Relaxed structures: AgF2

In AgF2, a fraction x of the F atoms was replaced by Cl. Every composition used one cell of 9 atoms with 6 of these sites, and the atoms and the lattice relaxed.

AgF2 (Immm), relaxed in rev-vdW-DF2 (Quantum ESPRESSO):
{"group": "Immm", "cell": {"a": 3.426, "b": 4.616, "c": 5.529}, "sites": [["Ag", "2a", 0, 0, 0], ["F", "4j", 0, 0.5, 0.2705]]}

Ag3ClF5 (Imm2), relaxed in rev-vdW-DF2 (Quantum ESPRESSO):
{"group": "Imm2", "cell": {"a": 5.016, "b": 10.381, "c": 5.662}, "sites": [["Ag", "2a", 0, 0, 0.0036], ["Ag", "4d", 0, 0.3306, 0.0072], ["Cl", "2b", 0, 0.5, 0.7221], ["F", "2b", 0, 0.5, 0.2238], ["F", "4d", 0, 0.1708, 0.7798], ["F", "4d", 0, 0.1747, 0.2382]]}

Ag3Cl4F2 (Imm2), unstable to distortion according to a learned potential, relaxed in rev-vdW-DF2 (Quantum ESPRESSO):
{"group": "Imm2", "cell": {"a": 6.006, "b": 10.609, "c": 6.12}, "sites": [["Ag", "2b", 0, 0.5, 0.9916], ["Ag", "4d", 0, 0.1719, 0.0267], ["Cl", "2a", 0, 0, 0.2991], ["Cl", "2a", 0, 0, 0.7703], ["Cl", "4d", 0, 0.327, 0.7273], ["F", "4d", 0, 0.344, 0.2156]]}

Ag3Cl5F (Imm2), unstable to distortion according to a learned potential, relaxed in rev-vdW-DF2 (Quantum ESPRESSO):
{"group": "Imm2", "cell": {"a": 6.276, "b": 10.691, "c": 6.301}, "sites": [["Ag", "2a", 0, 0, 0.0398], ["Ag", "4d", 0, 0.336, 0.9916], ["Cl", "2b", 0, 0.5, 0.7136], ["Cl", "4d", 0, 0.1573, 0.7564], ["Cl", "4d", 0, 0.1836, 0.2821], ["F", "2b", 0, 0.5, 0.1865]]}
